Relaxed structures: PtPdSi2

In PtPdSi2, every Pt atom was replaced by Ni or Ir. Each began in the structure of PtPdSi2, and the atoms and the lattice relaxed within its symmetry.

NiPdSi2 (P21/m), relaxed in PBEsol (VASP):
{"group": "P2_1/m", "cell": {"a": 5.373, "b": 3.382, "c": 5.824, "beta": 90.48}, "sites": [["Ni", "2e", 0.4917, 0.25, 0.6877], ["Pd", "2e", 0.0051, 0.75, 0.1939], ["Si", "2e", 0.2019, 0.75, 0.5781], ["Si", "2e", 0.3396, 0.25, 0.0807]]}

NiPdSi2 (P21/m), held on the lattice of PtPdSi2, relaxed in PBEsol (VASP):
{"group": "P2_1/m", "cell": {"a": 5.571, "b": 3.533, "c": 5.985, "beta": 90.12}, "sites": [["Ni", "2e", 0.4963, 0.25, 0.6934], ["Pd", "2e", 0.001, 0.25, 0.8022], ["Si", "2e", 0.2076, 0.75, 0.5799], ["Si", "2e", 0.3343, 0.25, 0.0805]]}
